Relaxed structures from a DFT study of interstitial Ti in GaN (P63mc)

They can include metastable forms and reference structures, such as a clean host or a free molecule. Learned potentials proposed many of the starting structures, and made any amorphous part.

A periodic cell (Ga70N70Ti, charge +2, atomic moments summing to 1.8 μB), relaxed in r2SCAN:
141
Lattice="9.5516 5.5146 -5.1844 3.1839 11.0292 5.1844 11.1435 -2.7573 5.1844" pbc="T T T"
Ti 9.561 5.52 -4.297
N 7.953 4.592 -3.245
N 11.142 4.6 -3.238
N 9.554 7.351 -3.24
Ga 6.342 3.663 -2.59
Ga 9.55 3.567 -2.516
Ga 7.864 6.488 -2.517
Ga 11.245 6.493 -2.506
N 12.736 3.684 -0.652
N 9.558 9.187 -0.653
N 1.586 0.916 -0.62
N 6.366 3.676 -0.65
N 9.551 3.674 -0.614
N 15.918 3.673 -0.642
N 7.958 6.435 -0.615
N 11.157 6.442 -0.604
N 14.333 6.438 -0.639
N 12.742 9.193 -0.639
N 11.14 11.949 -0.642
Ga 6.37 1.841 0
Ga 9.537 1.824 0.002
Ga 12.727 1.845 -0.017
Ga 3.205 1.851 0.008
Ga 4.778 4.598 0
Ga 7.949 4.59 0.009
Ga 11.153 4.594 0.012
Ga 14.324 4.606 0
Ga 17.493 4.606 0.006
Ga 6.348 7.348 0.001
Ga 9.555 7.363 0.012
Ga 12.759 7.367 0.029
Ga 15.919 7.359 0.006
Ga 7.962 10.1 -0.017
Ga 11.15 10.103 0
Ga 14.333 10.108 0.006
Ga 12.734 12.847 0.006
N 4.78 -0.912 1.946
N 6.377 1.841 1.949
N 9.537 1.849 1.94
N 15.915 1.837 1.943
N 12.75 1.857 1.931
N 1.599 4.598 1.946
N 4.782 4.604 1.949
N 7.953 4.593 1.946
N 14.323 4.607 1.948
N 6.369 7.337 1.94
N 19.104 7.346 1.944
N 7.982 10.115 1.931
N 11.15 10.102 1.947
N 17.51 10.111 1.949
N 9.547 12.866 1.943
N 15.913 12.874 1.944
N 3.217 1.858 1.955
N 11.141 4.598 1.954
N 17.479 4.61 1.954
N 9.551 7.351 1.953
N 12.741 7.357 1.969
N 15.92 7.36 1.956
N 14.333 10.109 1.956
N 12.73 12.834 1.954
Ga 11.146 0.974 2.521
Ga 6.415 9.168 2.521
Ga 4.804 0.924 2.6
Ga 7.96 0.922 2.591
Ga 14.321 0.92 2.587
Ga 3.201 3.7 2.599
Ga 6.368 3.678 2.594
Ga 9.544 3.686 2.582
Ga 12.738 3.691 2.585
Ga 15.89 3.675 2.592
Ga 4.778 6.435 2.591
Ga 7.963 6.424 2.583
Ga 11.146 6.437 2.593
Ga 14.332 6.441 2.599
Ga 17.501 6.452 2.596
Ga 20.702 6.454 2.59
Ga 9.564 9.188 2.585
Ga 12.743 9.194 2.599
Ga 15.921 9.193 2.596
Ga 19.098 9.19 2.581
Ga 7.956 11.944 2.587
Ga 11.126 11.925 2.592
Ga 14.337 11.932 2.596
Ga 17.507 11.947 2.581
Ga 15.939 14.703 2.591
N 7.965 0.919 4.545
N 14.325 0.92 4.541
N 11.149 1.079 4.48
N 6.369 3.677 4.543
N 9.545 3.697 4.531
N 12.751 3.705 4.535
N 15.912 3.672 4.54
N 4.778 6.438 4.545
N 7.974 6.418 4.531
N 11.149 6.437 4.546
N 17.509 6.426 4.548
N 6.508 9.116 4.48
N 9.583 9.19 4.535
N 19.082 9.169 4.531
N 7.959 11.946 4.541
N 11.136 11.944 4.54
N 17.482 11.941 4.531
N 20.558 11.869 4.479
N 14.319 11.95 4.548
N 9.566 -1.848 4.57
N 14.334 6.443 4.556
N 3.182 9.207 4.569
N 12.746 9.193 4.555
N 15.917 9.19 4.554
Ga 11.146 -0.672 4.994
Ga 4.99 9.99 4.993
Ga 22.069 12.742 5.027
Ga 9.517 1.89 5.182
Ga 12.777 1.896 5.185
Ga 7.959 4.596 5.181
Ga 11.144 4.597 5.163
Ga 14.333 4.611 5.186
Ga 6.395 7.298 5.182
Ga 9.552 7.354 5.163
Ga 12.737 7.355 5.181
Ga 15.922 7.356 5.185
Ga 20.664 10.05 5.18
Ga 8.029 10.118 5.185
Ga 11.159 10.109 5.187
Ga 14.331 10.112 5.184
Ga 17.507 10.108 5.174
Ga 19.035 12.871 5.18
N 11.14 4.577 7.113
N 14.327 4.599 7.144
N 9.533 7.361 7.114
N 11.146 10.11 7.145
N 17.512 10.111 7.135
N 12.725 7.348 7.154
N 15.931 7.348 7.16
N 14.328 10.124 7.159
Ga 11.1 6.41 7.704
Ga 12.732 3.681 7.773
Ga 14.324 6.43 7.759
Ga 9.552 9.188 7.774
Ga 12.729 9.193 7.759
Ga 15.928 9.198 7.753

A periodic cell (Ga70N70Ti, charge +1, atomic moments summing to 0.8 μB), relaxed in r2SCAN:
141
Lattice="9.5516 5.5146 -5.1844 3.1839 11.0292 5.1844 11.1435 -2.7573 5.1844" pbc="T T T"
Ti 9.313 5.71 -3.821
N 9.927 7.547 -3.463
N 7.953 4.257 -3.427
N 11.09 4.641 -3.246
Ga 6.346 3.618 -2.609
Ga 9.528 3.519 -2.503
Ga 11.32 6.54 -2.489
Ga 7.796 6.502 -2.305
N 1.653 0.911 -0.695
N 6.377 3.672 -0.65
N 9.556 9.176 -0.663
N 9.542 3.667 -0.601
N 12.729 3.692 -0.645
N 15.938 3.672 -0.617
N 14.346 6.431 -0.616
N 11.162 6.455 -0.589
N 12.743 9.189 -0.631
N 11.142 11.948 -0.628
N 19.164 3.644 -0.539
N 7.88 6.464 -0.413
Ga 3.219 1.846 0.015
Ga 6.384 1.834 0.009
Ga 9.545 1.817 0.016
Ga 12.74 1.849 -0.015
Ga 4.789 4.594 0.011
Ga 11.141 4.601 0.013
Ga 14.334 4.595 0.011
Ga 15.939 7.344 0.024
Ga 9.548 7.364 0.042
Ga 12.77 7.366 0.045
Ga 7.96 10.092 -0.002
Ga 11.146 10.099 0
Ga 14.335 10.1 0.018
Ga 12.74 12.847 0.023
Ga 7.945 4.583 0.051
Ga 17.533 4.575 0.068
Ga 6.285 7.39 0.098
N 12.761 1.856 1.93
N 4.776 -0.916 1.972
N 6.415 1.836 1.962
N 9.545 1.847 1.951
N 15.922 1.833 1.956
N 3.308 1.864 1.966
N 4.806 4.605 1.962
N 7.959 4.589 1.986
N 11.134 4.599 1.959
N 14.309 4.6 1.958
N 17.433 4.62 2.016
N 1.645 4.654 1.954
N 19.113 7.336 1.952
N 6.341 7.364 2.024
N 9.556 7.353 1.984
N 12.743 7.353 1.983
N 15.921 7.36 1.972
N 7.966 10.094 1.951
N 11.145 10.085 1.952
N 14.335 10.088 1.967
N 17.51 10.112 1.96
N 9.531 12.809 1.951
N 12.761 12.781 1.971
N 15.907 12.882 1.96
Ga 11.157 0.973 2.523
Ga 4.848 0.919 2.62
Ga 7.983 0.909 2.62
Ga 14.33 0.915 2.593
Ga 3.219 3.706 2.599
Ga 6.378 3.669 2.617
Ga 9.548 3.68 2.604
Ga 12.728 3.686 2.59
Ga 15.872 3.669 2.62
Ga 4.765 6.431 2.624
Ga 7.952 6.434 2.597
Ga 11.147 6.434 2.611
Ga 14.333 6.433 2.61
Ga 17.503 6.451 2.618
Ga 20.75 6.477 2.562
Ga 6.382 9.196 2.596
Ga 9.555 9.188 2.609
Ga 12.739 9.188 2.613
Ga 15.923 9.189 2.605
Ga 19.102 9.182 2.584
Ga 7.952 11.924 2.601
Ga 11.131 11.911 2.594
Ga 14.352 11.909 2.611
Ga 17.507 11.954 2.587
Ga 15.91 14.718 2.594
N 14.337 0.92 4.548
N 11.163 1.065 4.461
N 12.741 3.702 4.536
N 3.213 9.169 4.519
N 6.413 9.176 4.549
N 19.088 9.16 4.532
N 11.147 11.935 4.549
N 17.499 11.95 4.534
N 20.578 11.87 4.463
N 7.98 0.893 4.573
N 6.372 3.663 4.564
N 9.543 3.686 4.55
N 15.897 3.674 4.57
N 4.776 6.421 4.57
N 7.957 6.43 4.551
N 11.145 6.438 4.563
N 14.327 6.443 4.562
N 17.501 6.435 4.566
N 9.563 9.198 4.559
N 12.74 9.194 4.567
N 15.918 9.201 4.558
N 7.976 11.945 4.554
N 14.331 11.946 4.563
Ga 11.287 -0.719 4.948
Ga 22.172 12.666 4.991
Ga 4.848 10.082 5.099
Ga 9.543 1.86 5.187
Ga 12.779 1.886 5.192
Ga 7.957 4.599 5.192
Ga 11.141 4.592 5.175
Ga 14.316 4.608 5.195
Ga 6.372 7.337 5.191
Ga 9.542 7.359 5.175
Ga 12.734 7.359 5.199
Ga 15.917 7.366 5.18
Ga 7.986 10.118 5.206
Ga 11.152 10.104 5.21
Ga 14.328 10.11 5.2
Ga 17.519 10.113 5.171
Ga 20.667 10.057 5.188
Ga 19.072 12.865 5.191
N 11.14 4.577 7.12
N 14.335 4.602 7.142
N 9.531 7.366 7.121
N 15.933 7.353 7.13
N 17.531 10.116 7.12
N 12.73 7.351 7.169
N 11.157 10.1 7.171
N 14.331 10.12 7.169
Ga 11.098 6.411 7.707
Ga 14.349 6.43 7.745
Ga 15.953 9.189 7.725
Ga 12.744 3.706 7.789
Ga 9.556 9.186 7.799
Ga 12.745 9.187 7.813

A periodic cell (Ga70N70Ti, charge +3, atomic moments summing to 0.9 μB), relaxed in r2SCAN:
141
Lattice="9.5516 5.5146 -5.1844 3.1839 11.0292 5.1844 11.1435 -2.7573 5.1844" pbc="T T T"
N 7.982 4.591 -3.235
N 11.159 4.598 -3.244
N 9.56 7.349 -3.24
Ga 6.445 3.619 -2.666
Ga 9.573 3.668 -2.592
Ga 7.967 6.428 -2.595
Ga 11.137 6.425 -2.606
Ga 4.777 4.76 -0.808
N 1.48 0.834 -0.696
N 11.154 6.431 -0.663
N 6.352 3.61 -0.619
N 9.545 3.665 -0.64
N 12.726 3.667 -0.648
N 15.912 3.67 -0.611
N 7.953 6.406 -0.644
N 14.328 6.44 -0.636
N 9.543 9.172 -0.639
N 12.722 9.18 -0.567
N 15.946 9.184 -0.556
N 11.143 11.925 -0.629
Ga 3.023 1.671 -0.141
Ga 6.53 1.677 -0.137
Ga 9.606 1.833 0
Ga 12.736 1.835 -0.007
Ga 7.972 4.586 0.019
Ga 11.144 4.593 -0.007
Ga 14.303 4.592 -0.019
Ga 17.519 4.608 -0.037
Ga 9.554 7.338 -0.004
Ga 12.729 7.331 0.03
Ga 15.925 7.332 0.036
Ga 6.398 7.369 0.004
Ga 7.961 10.101 0.008
Ga 11.11 10.099 0.032
Ga 14.332 10.113 0.029
Ga 12.735 12.844 -0.001
Ti 4.776 3.081 0.958
N 9.542 1.841 1.947
N 3.229 1.882 1.884
N 6.321 1.884 1.887
N 11.152 4.593 1.944
N 14.288 4.62 1.918
N 17.559 4.627 1.908
N 6.37 7.325 1.949
N 9.558 7.342 1.946
N 19.099 7.361 1.944
N 12.758 12.866 1.946
N 4.777 -0.94 1.958
N 12.714 1.834 1.955
N 1.556 4.6 1.963
N 7.994 4.602 1.963
N 12.727 7.342 1.962
N 15.917 7.34 1.97
N 7.958 10.089 1.965
N 11.142 10.081 1.963
N 14.328 10.099 1.967
N 17.52 10.11 1.991
N 9.568 12.824 1.965
N 15.931 12.853 1.96
N 15.921 1.851 2.089
N 4.779 4.548 2.079
Ga 14.253 0.86 2.518
Ga 15.925 3.834 2.46
Ga 11.197 11.908 2.546
Ga 4.775 0.846 2.637
Ga 7.966 0.915 2.574
Ga 11.124 0.902 2.592
Ga 9.588 3.675 2.604
Ga 12.73 3.674 2.593
Ga 7.979 6.445 2.607
Ga 11.141 6.424 2.605
Ga 14.312 6.444 2.604
Ga 20.656 6.426 2.599
Ga 4.779 6.454 2.608
Ga 17.523 6.451 2.599
Ga 6.362 9.173 2.589
Ga 9.551 9.171 2.6
Ga 12.739 9.172 2.598
Ga 15.922 9.184 2.602
Ga 19.112 9.188 2.608
Ga 7.959 11.919 2.573
Ga 14.342 11.936 2.593
Ga 17.519 11.946 2.622
Ga 15.915 14.681 2.591
Ga 3.03 3.71 2.746
Ga 6.526 3.71 2.753
N 15.925 3.83 4.439
N 9.534 -1.853 4.529
N 7.951 0.931 4.514
N 11.149 0.905 4.545
N 12.748 3.648 4.546
N 4.784 6.421 4.549
N 14.319 6.427 4.548
N 17.524 6.433 4.545
N 3.163 9.153 4.534
N 6.365 9.178 4.544
N 12.747 9.158 4.546
N 11.257 11.868 4.501
N 14.35 11.934 4.542
N 14.346 0.851 4.567
N 9.563 3.672 4.552
N 7.966 6.422 4.555
N 11.143 6.419 4.554
N 9.551 9.18 4.552
N 15.92 9.175 4.552
N 19.11 9.178 4.56
N 17.525 11.943 4.59
N 20.687 11.94 4.584
N 7.962 11.96 4.567
Ga 11.093 -0.925 5.181
Ga 9.551 1.84 5.181
Ga 12.725 1.828 5.202
Ga 8 4.604 5.24
Ga 11.152 4.588 5.198
Ga 14.305 4.608 5.189
Ga 6.378 7.337 5.195
Ga 9.556 7.338 5.2
Ga 12.734 7.331 5.195
Ga 15.918 7.333 5.172
Ga 4.747 10.039 5.179
Ga 11.166 10.043 5.188
Ga 7.958 10.072 5.194
Ga 14.325 10.096 5.171
Ga 17.51 10.085 5.172
Ga 20.697 10.09 5.18
Ga 19.106 12.865 5.208
Ga 22.292 12.86 5.172
N 11.144 4.596 7.15
N 14.328 4.562 7.133
N 12.725 7.337 7.148
N 15.91 7.311 7.122
N 11.123 10.112 7.137
N 14.306 10.105 7.122
N 17.496 10.065 7.145
N 9.552 7.344 7.154
Ga 15.867 9.14 7.713
Ga 12.721 3.684 7.791
Ga 11.136 6.427 7.798
Ga 14.316 6.411 7.768
Ga 9.553 9.167 7.793
Ga 12.725 9.178 7.765

A periodic cell (Ga70N70Ti, charge +4), relaxed in r2SCAN:
141
Lattice="9.5516 5.5146 -5.1844 3.1839 11.0292 5.1844 11.1435 -2.7573 5.1844" pbc="T T T"
N 7.939 4.608 -3.214
N 11.13 4.595 -3.219
N 9.512 7.363 -3.228
Ga 6.391 3.628 -2.583
Ga 9.547 3.672 -2.582
Ga 7.956 6.431 -2.566
Ga 11.124 6.434 -2.609
N 11.118 6.429 -0.66
N 12.728 9.213 -0.652
N 1.592 0.93 -0.601
N 15.892 3.644 -0.627
N 6.37 3.681 -0.634
N 9.552 3.665 -0.63
N 12.722 3.669 -0.643
N 7.982 6.412 -0.627
N 14.285 6.427 -0.626
N 9.532 9.186 -0.643
N 11.138 11.945 -0.634
N 17.531 6.444 -0.485
Ga 17.497 4.506 -0.085
Ga 12.672 7.384 -0.068
Ga 15.836 7.384 -0.087
Ga 3.192 1.843 0.017
Ga 6.366 1.829 0.026
Ga 9.541 1.833 0.009
Ga 12.732 1.835 -0.016
Ga 4.79 4.575 -0.006
Ga 7.977 4.565 0.011
Ga 11.138 4.596 -0.016
Ga 14.296 4.578 -0.045
Ga 9.564 7.354 0.012
Ga 7.994 10.131 0.023
Ga 11.134 10.118 0.006
Ga 14.311 10.119 0.021
Ga 12.724 12.861 0.027
Ga 6.505 7.234 0.186
Ga 17.666 6.52 1.755
N 19.243 7.435 1.848
N 15.915 1.708 1.899
N 12.746 1.839 1.938
N 1.603 4.601 1.945
N 4.779 4.623 1.93
N 11.148 4.607 1.938
N 12.617 7.418 1.899
N 4.767 -0.923 1.974
N 6.364 1.837 1.999
N 9.545 1.836 1.983
N 3.171 1.853 1.964
N 7.949 4.602 1.956
N 14.325 4.596 1.957
N 17.423 4.622 2.018
N 6.362 7.342 2.045
N 15.898 7.259 2.022
N 9.517 7.36 1.96
N 7.944 10.102 1.958
N 11.119 10.117 1.955
N 14.328 10.086 1.97
N 17.499 10.072 1.955
N 9.544 12.845 1.955
N 12.724 12.861 1.972
N 15.911 12.857 1.966
Ga 15.846 3.472 2.392
Ga 14.108 6.473 2.388
Ga 4.749 0.914 2.581
Ga 7.96 0.92 2.608
Ga 11.157 0.909 2.557
Ga 14.294 0.871 2.59
Ga 3.188 3.693 2.584
Ga 6.362 3.69 2.588
Ga 9.549 3.695 2.557
Ga 12.699 3.657 2.587
Ga 4.757 6.424 2.648
Ga 11.082 6.431 2.589
Ga 20.728 6.43 2.596
Ga 9.542 9.193 2.614
Ga 12.704 9.239 2.601
Ga 15.915 9.189 2.619
Ga 19.115 9.223 2.596
Ga 7.956 11.941 2.614
Ga 11.134 11.945 2.609
Ga 14.321 11.948 2.602
Ga 17.5 11.933 2.576
Ga 15.904 14.698 2.587
Ga 7.974 6.415 2.653
Ga 6.377 9.197 2.65
Ti 16.124 5.641 3.635
N 11.195 0.897 4.502
N 14.349 0.939 4.535
N 9.559 3.732 4.502
N 12.721 3.669 4.536
N 15.948 3.792 4.458
N 11.17 6.444 4.535
N 14.442 6.403 4.463
N 12.741 9.193 4.549
N 19.088 9.177 4.541
N 17.495 11.929 4.525
N 20.71 11.931 4.533
N 9.555 -1.856 4.553
N 6.355 3.688 4.554
N 4.769 6.433 4.576
N 7.968 6.429 4.582
N 17.445 6.398 4.633
N 3.18 9.185 4.576
N 6.369 9.191 4.578
N 9.553 9.192 4.565
N 15.912 9.223 4.558
N 7.961 11.95 4.565
N 11.136 11.945 4.566
N 14.317 11.955 4.555
Ga 9.704 1.927 5.049
Ga 19.098 12.799 5.118
Ga 11.14 -0.92 5.194
Ga 12.754 1.823 5.187
Ga 7.956 4.594 5.194
Ga 11.139 4.622 5.187
Ga 6.365 7.352 5.208
Ga 9.558 7.359 5.202
Ga 12.723 7.379 5.18
Ga 4.774 10.11 5.207
Ga 7.96 10.111 5.206
Ga 11.134 10.116 5.21
Ga 14.309 10.142 5.196
Ga 17.518 10.123 5.198
Ga 20.697 10.099 5.19
Ga 22.286 12.849 5.205
Ga 14.236 4.542 5.266
Ga 15.886 7.536 5.376
N 11.152 4.605 7.13
N 9.556 7.337 7.148
N 12.76 7.344 7.116
N 14.327 10.099 7.141
N 17.499 10.081 7.145
N 14.325 4.596 7.159
N 15.907 7.356 7.232
N 11.139 10.109 7.183
Ga 12.716 3.667 7.798
Ga 11.159 6.432 7.769
Ga 14.31 6.425 7.832
Ga 9.532 9.173 7.765
Ga 12.743 9.181 7.773
Ga 15.911 9.216 7.838

A periodic cell (Ga36N36Ti, charge +4), relaxed in r2SCAN:
73
Lattice="9.5516 0 0 4.7758 8.2719 0 0 0 10.3689" pbc="T T T"
Ga 7.888 4.599 0.008
Ga 6.341 7.276 0.009
N 3.197 1.842 1.927
N 6.3 1.847 1.861
N 4.767 4.581 1.927
N 11.161 4.591 1.928
N 9.521 7.326 1.896
N 12.716 7.278 1.862
N 7.914 4.59 1.956
N 6.348 7.3 1.957
N 9.506 1.801 2.133
Ga 1.706 0.836 2.44
Ga 7.746 0.788 2.396
Ga 9.545 3.798 2.437
Ga 4.77 0.88 2.515
Ga 3.196 3.674 2.546
Ga 11.114 6.434 2.514
Ga 6.334 3.656 2.573
Ga 4.748 6.401 2.572
Ga 7.946 6.416 2.587
Ti 9.429 1.756 4.125
N 7.845 0.846 4.43
N 4.826 0.87 4.468
N 3.198 3.676 4.509
N 6.38 3.655 4.522
N 4.77 6.443 4.52
N 7.947 6.416 4.534
N 11.133 6.49 4.468
N 1.592 0.974 4.556
N 9.608 3.631 4.561
Ga 3.359 1.827 5.052
Ga 11.232 4.743 5.053
Ga 6.348 1.844 5.174
Ga 4.805 4.605 5.161
Ga 7.932 4.588 5.205
Ga 6.355 7.318 5.203
Ga 9.528 7.332 5.152
Ga 12.737 7.322 5.172
Ga 10.783 2.547 6.145
N 3.022 1.847 7.043
N 11.079 4.44 7.045
N 6.319 1.81 7.102
N 4.751 4.57 7.097
N 7.917 4.569 7.136
N 6.332 7.313 7.134
N 9.501 7.315 7.085
N 12.695 7.311 7.1
N 9.552 1.829 7.342
Ga 4.737 0.872 7.724
Ga 7.906 0.878 7.745
Ga 11.09 6.415 7.725
Ga 3.214 3.685 7.798
Ga 6.322 3.652 7.762
Ga 4.74 6.391 7.76
Ga 7.921 6.402 7.768
Ga 1.55 0.755 7.955
Ga 9.397 3.709 7.958
N 4.726 0.894 9.656
N 7.925 0.891 9.716
N 3.161 3.657 9.71
N 6.34 3.663 9.697
N 4.758 6.405 9.696
N 7.927 6.407 9.707
N 11.105 6.393 9.656
N 1.571 0.88 9.856
N 9.515 3.665 9.858
Ga 3.189 1.833 10.345
Ga 6.314 1.831 10.279
Ga 9.501 1.8 10.328
Ga 4.761 4.579 10.345
Ga 11.148 4.593 10.346
Ga 9.516 7.325 10.31
Ga 12.709 7.3 10.279

A periodic cell (Ga36N36Ti, charge +1, atomic moments summing to 0.9 μB), relaxed in r2SCAN:
73
Lattice="9.5516 0 0 4.7758 8.2719 0 0 0 10.3689" pbc="T T T"
Ga 3.173 1.849 0.004
Ga 4.776 4.57 0.015
Ga 11.118 4.579 0.022
Ga 12.734 7.34 0.011
Ga 6.349 7.369 0.005
Ga 9.554 7.351 0
Ti 7.914 3.171 0.921
N 3.187 1.839 1.949
N 6.391 1.876 1.9
N 9.544 7.336 1.947
N 9.557 1.871 1.956
N 4.767 4.605 1.971
N 11.167 4.596 1.976
N 6.388 7.331 1.953
N 12.738 7.355 1.954
N 8.032 4.495 2.396
Ga 1.609 0.906 2.592
Ga 4.773 0.915 2.571
Ga 7.97 0.889 2.626
Ga 3.192 3.677 2.609
Ga 4.773 6.439 2.597
Ga 7.968 6.398 2.642
Ga 11.152 6.431 2.597
Ga 6.258 3.717 2.77
Ga 9.706 3.677 2.816
N 1.595 0.925 4.532
N 4.786 0.929 4.511
N 4.769 6.432 4.54
N 11.161 6.427 4.541
N 7.965 0.924 4.557
N 3.19 3.678 4.556
N 7.965 6.454 4.592
N 6.334 3.668 4.667
N 9.612 3.658 4.713
Ga 9.58 7.365 5.147
Ga 3.189 1.842 5.175
Ga 6.365 1.813 5.209
Ga 9.565 1.808 5.232
Ga 4.746 4.614 5.234
Ga 7.97 4.597 5.19
Ga 6.35 7.363 5.155
Ga 12.738 7.352 5.198
Ga 11.19 4.614 5.258
N 3.174 1.844 7.124
N 6.36 1.807 7.145
N 6.315 7.371 7.086
N 9.588 7.361 7.078
N 9.54 1.823 7.17
N 4.75 4.6 7.167
N 7.941 4.608 7.175
N 11.152 4.602 7.188
N 12.73 7.348 7.153
Ga 7.95 6.519 7.596
Ga 1.596 0.911 7.749
Ga 4.747 0.9 7.733
Ga 6.332 3.648 7.741
Ga 7.954 0.907 7.783
Ga 3.177 3.671 7.815
Ga 9.555 3.67 7.765
Ga 4.767 6.433 7.787
Ga 11.14 6.437 7.793
N 7.949 6.733 9.507
N 1.631 0.895 9.699
N 4.687 0.866 9.682
N 6.278 3.57 9.682
N 9.554 3.635 9.723
N 4.78 6.422 9.745
N 11.135 6.427 9.748
N 7.952 0.935 9.759
N 3.165 3.678 9.76
Ga 7.883 4.988 9.994
Ga 6.218 1.717 10.232
Ga 9.668 1.764 10.296

A periodic cell (Ga36N36Ti, charge +3, atomic moments summing to 0.9 μB), relaxed in r2SCAN:
73
Lattice="9.5516 0 0 4.7758 8.2719 0 0 0 10.3689" pbc="T T T"
Ga 3.205 1.85 0.038
Ga 6.37 1.855 0.02
Ga 4.794 4.6 0.035
Ga 7.954 4.614 0.021
Ga 11.173 4.6 0.013
Ga 9.55 7.375 0.019
Ti 5.098 8.102 0.996
N 9.612 1.766 1.918
N 12.843 7.363 1.907
N 3.232 1.841 1.983
N 6.396 1.835 1.96
N 4.81 4.574 1.98
N 7.988 4.593 1.962
N 11.182 4.588 1.952
N 9.582 7.35 1.962
N 6.375 7.368 2.104
Ga 4.819 0.919 2.618
Ga 3.217 3.671 2.622
Ga 6.401 3.66 2.617
Ga 9.589 3.679 2.584
Ga 8.016 6.417 2.633
Ga 11.175 6.422 2.586
Ga 7.935 0.948 2.66
Ga 1.731 1.016 2.79
Ga 4.775 6.286 2.789
N 9.592 3.668 4.518
N 11.192 6.437 4.519
N 4.811 0.932 4.556
N 7.992 0.923 4.574
N 3.22 3.676 4.562
N 6.393 3.67 4.556
N 7.993 6.435 4.578
N 1.632 0.928 4.676
N 4.81 6.424 4.675
Ga 6.393 1.844 5.217
Ga 3.253 1.861 5.24
Ga 9.563 1.863 5.213
Ga 4.809 4.553 5.241
Ga 7.99 4.573 5.153
Ga 11.181 4.598 5.173
Ga 6.421 7.345 5.249
Ga 9.605 7.368 5.154
Ga 12.743 7.365 5.212
N 7.971 4.555 7.093
N 11.174 4.593 7.121
N 9.602 7.38 7.092
N 6.386 1.839 7.168
N 3.219 1.851 7.18
N 9.55 1.857 7.162
N 4.795 4.577 7.181
N 12.735 7.368 7.161
N 6.403 7.347 7.29
Ga 8.104 6.362 7.646
Ga 1.605 1.007 7.725
Ga 9.574 3.71 7.732
Ga 4.723 6.399 7.724
Ga 11.142 6.422 7.731
Ga 4.803 0.919 7.797
Ga 7.968 0.93 7.784
Ga 3.197 3.682 7.811
Ga 6.392 3.67 7.798
N 8.095 6.372 9.626
Ga 6.523 7.288 9.58
N 9.56 3.787 9.686
N 11.075 6.403 9.686
N 1.557 0.944 9.771
N 4.782 0.926 9.751
N 8.002 0.916 9.771
N 3.203 3.684 9.761
N 6.382 3.694 9.751
N 4.759 6.483 9.769
Ga 9.523 2.045 10.258
Ga 12.564 7.306 10.251

A periodic cell (Ga36N36Ti, charge +3, net moment 1 μB), relaxed in HSE06:
73
Lattice="9.5516 0 0 4.7758 8.2719 0 0 0 10.3689" pbc="T T T"
Ga 9.57 1.865 0.009
Ga 7.976 4.609 0.039
Ga 11.161 4.61 0.038
Ga 6.386 7.345 0.017
Ga 9.568 7.347 0.022
Ga 12.75 7.345 0.018
Ti 4.791 3.108 1.005
N 3.254 1.924 1.908
N 6.328 1.924 1.916
N 9.566 1.871 1.951
N 7.986 4.63 1.985
N 11.145 4.631 1.984
N 6.381 7.377 1.96
N 9.564 7.373 1.964
N 12.749 7.377 1.961
N 4.792 4.58 2.091
Ga 1.599 0.948 2.586
Ga 7.98 0.949 2.585
Ga 9.566 3.704 2.619
Ga 4.79 6.48 2.626
Ga 7.981 6.466 2.617
Ga 11.149 6.467 2.617
Ga 4.79 0.876 2.666
Ga 3.059 3.746 2.79
Ga 6.519 3.745 2.789
N 1.618 0.961 4.519
N 7.969 0.96 4.519
N 4.794 0.943 4.58
N 9.57 3.709 4.561
N 4.793 6.463 4.574
N 7.987 6.458 4.557
N 11.15 6.458 4.557
N 3.191 3.708 4.674
N 6.395 3.708 4.675
Ga 3.196 1.839 5.215
Ga 6.391 1.838 5.215
Ga 9.569 1.872 5.17
Ga 4.793 4.646 5.244
Ga 8.014 4.644 5.24
Ga 11.124 4.644 5.241
Ga 6.406 7.391 5.154
Ga 9.568 7.369 5.22
Ga 12.731 7.392 5.154
N 9.564 1.868 7.12
N 6.419 7.384 7.094
N 12.709 7.386 7.094
N 3.196 1.83 7.164
N 6.381 1.83 7.164
N 7.987 4.619 7.181
N 11.141 4.62 7.181
N 9.565 7.367 7.171
N 4.787 4.631 7.288
Ga 4.787 6.598 7.641
Ga 1.578 0.925 7.728
Ga 7.999 0.925 7.729
Ga 3.129 3.647 7.726
Ga 6.447 3.646 7.725
Ga 4.789 0.92 7.784
Ga 9.565 3.688 7.809
Ga 7.975 6.457 7.798
Ga 11.154 6.458 7.798
Ga 4.795 4.775 9.566
N 4.791 6.589 9.621
N 1.532 0.88 9.685
N 8.056 0.879 9.685
N 4.794 0.962 9.774
N 3.234 3.642 9.778
N 6.353 3.64 9.777
N 9.569 3.694 9.762
N 7.969 6.438 9.753
N 11.169 6.439 9.754
Ga 3.057 1.713 10.25
Ga 6.531 1.714 10.255
